Relaxed structures: FeBO3

In FeBO3, one Fe atom in 8 was replaced by Mg, Mn or In. All runs used one cell of 40 atoms, in which the atoms and the lattice relaxed.

Mg substituting for Fe in FeBO3 (R-3c), 1 in 8, spin-polarized, relaxed in PBEsol (VASP):
{"group": "R-3", "cell": {"a": 9.214, "c": 14.333}, "sites": [["B", "6c", 0, 0, 0.2499], ["B", "18f", 0.0006, 0.4971, 0.2478], ["Fe", "3b", 0, 0, 0.5], ["Fe", "9d", 0, 0.5, 0.5], ["Fe", "9e", 0, 0.5, 0], ["Mg", "3a", 0, 0, 0], ["O", "18f", 0.0005, 0.8501, 0.7496], ["O", "18f", 0.0017, 0.3534, 0.7493], ["O", "18f", 0.014, 0.8279, 0.0887], ["O", "18f", 0.0141, 0.1808, 0.5832]]}

Mn substituting for Fe in FeBO3 (R-3c), 1 in 8, spin-polarized, relaxed in PBEsol (VASP):
{"group": "R-3", "cell": {"a": 9.203, "c": 14.306}, "sites": [["B", "6c", 0, 0, 0.2496], ["B", "18f", 0.0018, 0.4987, 0.7482], ["Fe", "3b", 0, 0, 0.5], ["Fe", "9d", 0, 0.5, 0.5], ["Fe", "9e", 0, 0.5, 0], ["Mn", "3a", 0, 0, 0], ["O", "18f", 0.0002, 0.1503, 0.2495], ["O", "18f", 0.0004, 0.6522, 0.2496], ["O", "18f", 0.0178, 0.8387, 0.0788], ["O", "18f", 0.0188, 0.1864, 0.5833]]}

In substituting for Fe in FeBO3 (R-3c), 1 in 8, spin-polarized, relaxed in PBEsol (VASP):
{"group": "R-3", "cell": {"a": 9.298, "c": 14.487}, "sites": [["B", "6c", 0, 0, 0.2514], ["B", "18f", 0.0059, 0.5023, 0.248], ["Fe", "3b", 0, 0, 0.5], ["Fe", "9d", 0, 0.5, 0.5], ["Fe", "9e", 0, 0.5, 0], ["In", "3a", 0, 0, 0], ["O", "18f", 0.0004, 0.851, 0.7491], ["O", "18f", 0.0004, 0.6484, 0.2511], ["O", "18f", 0.014, 0.1791, 0.583], ["O", "18f", 0.0192, 0.8265, 0.0886]]}
